Crystal record: MgNSe3 (R-3)

The starting structure is that of MgPSe3 (R-3), with P replaced by N.

Method
VASP relaxed the cell in PBE+D3(BJ), with PBE PAW potentials (N, Mg, Se), a 520 eV cutoff, Gaussian smearing of 0.1 eV.

Computing times, on virtual CPUs of a shared server
Method | k-points | One run
PBE+D3(BJ) (VASP) | 7×7×7 | 3.1 min on 2 CPUs
One run is the wall time to compute the 10-atom cell from scratch, at fixed geometry with those k-points, plus any analysis of its bands, orbitals and charges, which differs between methods.

The density of states is a broadened average over interpolated bands, and can be 20% or more from the value at the Fermi level itself.

Structure
The crystal is trigonal (R-3). Its primitive cell in POSCAR format:
MgNSe3
1.0
2.9869 1.7245 6.3821
-2.9869 1.7245 6.3821
0 -3.449 6.3821
N Mg Se
2 2 6
Direct
0.4278 0.4278 0.4278
0.5722 0.5722 0.5722
0.1884 0.1884 0.1884
0.8116 0.8116 0.8116
0.3481 0.751 0.1372
0.1372 0.3481 0.751
0.751 0.1372 0.3481
0.6519 0.249 0.8628
0.8628 0.6519 0.249
0.249 0.8628 0.6519

Properties
Property | PBE+D3(BJ)
Formation energy (eV/atom) | −0.052
Volume per atom (Å³) | 19.72
Density of states at E_F (states/eV per atom) | 0.17

It has no band gap in PBE+D3(BJ), and the states at the Fermi level are mainly Se p and N p.